Magnetic moments of LiAgNiF4 (P4122)

The starting structure is that of Li2FeF4 (P4122), with Fe replaced by Ni, and the Li on one of its sites replaced by Ag.

Method
VASP relaxed the atoms and the lattice in PBE+U, with PBE PAW potentials (Li_sv, F, Ni_pv, Ag), a 520 eV cutoff, Gaussian smearing of 0.05 eV, U = 6.2 eV on Ni d and 4×4×3 k-points along the computed cell's own vectors. r2SCAN was run once at that geometry, with no U, from the same starting spins. The spins are collinear and spin–orbit coupling is left out, so no moment has an orbital part. An atom's moment is the part within a sphere round it, so the atoms' moments needn't add up to the cell's. In a test, such moments on V to Ni lay typically 0.2 to 0.4 μB from measured ordered moments. In a test, a search of spin orders like the one below ended with antiparallel spins for three in four known antiferromagnets, and with parallel ones for seven in eight ferromagnets.

Computing times, on virtual CPUs of a shared Intel Xeon server
Method | k-points | Work | Runs | Total CPU time
PBE+U (VASP) | 4×4×3 | 1 cell of 28 atoms, relaxed | 4 | 4.4 h
r2SCAN (VASP) | 4×4×3 | 1 cell of 28 atoms, fixed geometry | 1 | 96 min
A total includes any relaxation, mostly from another method's geometry, and further runs for band edges, spin states, other properties or references, whose cells and meshes can differ.

The PBE+U formation energy is against the pure elements, each relaxed by the same method but with no U on Ni. It includes the fitted corrections of Wang et al. (2021) that the Materials Project uses: −0.462 eV for each F and −2.541 eV for each Ni. In a test on known compounds, such values lay typically 0.05 eV per atom from measured enthalpies, and over 0.18 in one case of ten. It doesn't show whether the crystal is stable against other compounds.

Results
Net spin moment of the 28-atom cell: PBE+U gives 8.00 μB, r2SCAN gives 8.01 μB
Formation energy: PBE+U gives −2.229 eV/atom
Volume: PBE+U gives 13.20 Å³ per atom

In PBE+U the state given has parallel spins, and a gap at the computed k-points. Its spins started with sizes of 3 μB on Ni. The crystal was first relaxed from a start with parallel spins, and two other patterns of signs were then tried at that geometry. The first state is the one given. The nearest other had antiparallel spins that cancel, and lay within 1 meV per atom of Ni of it, above or below. So small a difference leaves the true order open. The relaxation kept the symmetry of the atoms and their starting spins. Any distortions of under 0.02 Å were then averaged out.

Structure
The crystal is tetragonal (P4122). Its 28-atom cell in JSON:
{"lattice_angstrom": [[6.4124, 0.0, 0.0], [0.0, 6.4124, 0.0], [0.0, 0.0, 8.9892]], "species": ["Li", "Li", "Li", "Li", "F", "F", "F", "F", "F", "F", "F", "F", "F", "F", "F", "F", "F", "F", "F", "F", "Ni", "Ni", "Ni", "Ni", "Ag", "Ag", "Ag", "Ag"], "fractional": [[0.2505, 0.5, 0.75], [0.5, 0.2505, 0.0], [0.5, 0.7495, 0.5], [0.7495, 0.5, 0.25], [0.0242, 0.2343, 0.7723], [0.0242, 0.7657, 0.7277], [0.2343, 0.0242, 0.9777], [0.2343, 0.9758, 0.5223], [0.2371, 0.4434, 0.9769], [0.2371, 0.5566, 0.5231], [0.4434, 0.2371, 0.7731], [0.4434, 0.7629, 0.7269], [0.5566, 0.2371, 0.2269], [0.5566, 0.7629, 0.2731], [0.7629, 0.5566, 0.4769], [0.7629, 0.4434, 0.0231], [0.7657, 0.9758, 0.4777], [0.7657, 0.0242, 0.0223], [0.9758, 0.2343, 0.2277], [0.9758, 0.7657, 0.2723], [0.0, 0.2393, 0.0], [0.0, 0.7607, 0.5], [0.2393, 0.0, 0.75], [0.7607, 0.0, 0.25], [0.2787, 0.2787, 0.375], [0.2787, 0.7213, 0.125], [0.7213, 0.2787, 0.625], [0.7213, 0.7213, 0.875]]}

Spin moments in μB, in the same order of atoms:
PBE+U: 0.00 0.00 0.00 0.00 0.04 0.04 0.04 0.04 0.02 0.02 0.02 0.02 0.02 0.02 0.02 0.02 0.04 0.04 0.04 0.04 1.83 1.83 1.83 1.83 0.01 0.01 0.01 0.01
r2SCAN: 0.00 0.00 0.00 0.00 0.07 0.07 0.07 0.07 0.04 0.04 0.04 0.04 0.04 0.04 0.04 0.04 0.07 0.07 0.07 0.07 1.75 1.75 1.75 1.75 0.01 0.01 0.01 0.01